Crystal record: CrFePd5Pt (Amm2)

This crystal was built from CrPt3 (Pm-3m) by making a 1 + 1 superlattice of Cr and Fe (110) planes, then replacing 83.3% of the Pt by Pd in an ordered pattern.

Method
VASP relaxed the cell in r2SCAN, with PBE PAW potentials (Cr, Fe, Pd, Pt), a 450 eV cutoff, Gaussian smearing of 0.1 eV. A copy was also relaxed with PBEsol (VASP).

Computing times, on virtual CPUs of a shared Intel Xeon server
Method | k-points | One run
r2SCAN (VASP) | 10×7×7 | not given
PBEsol (VASP) | 10×7×7 | not given
MS-PBEl (VASP) | 10×7×7 | not given
PBEsol+DMFT (w2dynamics) | 10×6×6 | 12 min on 16 CPUs
One run is the wall time to compute the 8-atom cell from scratch, at fixed geometry with those k-points, plus any analysis of its bands, orbitals and charges, which differs between methods. DMFT's k-points and times are for primitive cells, which can have fewer atoms, and one run covers its bands and all the iterations of its loop.

r2SCAN tends to overstate a metal's moments. Bulk CrFePd5Pt was computed with parallel spins. At its relaxed geometry under PBEsol, one antiparallel start ends about 75 meV per magnetic atom higher, and no other order was tried.

Structure
The crystal is orthorhombic (Amm2). Its primitive cell in JSON:
{"lattice_angstrom": [[-3.8853, 0.0, 0.0], [0.0, -3.8751, 3.882], [0.0, 3.8751, 3.882]], "species": ["Fe", "Cr", "Pd", "Pd", "Pd", "Pd", "Pd", "Pt"], "fractional": [[0.0, 0.0025, 0.9975], [0.0, 0.4976, 0.5024], [0.5, 0.241, 0.2413], [0.5, 0.7587, 0.759], [0.5, 0.7452, 0.2548], [0.0, 0.5011, 0.001], [0.0, 0.999, 0.4989], [0.5, 0.2548, 0.7452]]}

Properties
Formation energy (eV/atom): r2SCAN gives −0.176, PBEsol gives −0.087
Spin moment per atom (μB): r2SCAN gives 1.00, PBEsol gives 0.88
Volume per atom (Å³): r2SCAN gives 14.61, PBEsol gives 14.11

It has no band gap in r2SCAN, and the states at the Fermi level are mainly Pd d and Cr d. Dynamical mean-field theory (PBEsol+DMFT in w2dynamics; U = 4.5 eV and J = 0.7 eV on Cr d; U = 6.6 eV and J = 0.82 eV on Fe d; U = 5.1 eV and J = 0.7 eV on Pd d) describes the paramagnet at 600 K. Such results depend on U and J. The paramagnet is a metal whose carriers scatter off the localised d electrons of Cr, so no mass enhancement is given. It has unscreened d moments of up to 4.1 μB.

Stability
At 0 K, the machine-learned potential MACE-MPA-0 finds no imaginary vibration in a supercell of 64 atoms. Its r2SCAN energy of mixing from CrFePt6 and CrFePd6 in the P4/mmm structure is −9 meV/atom.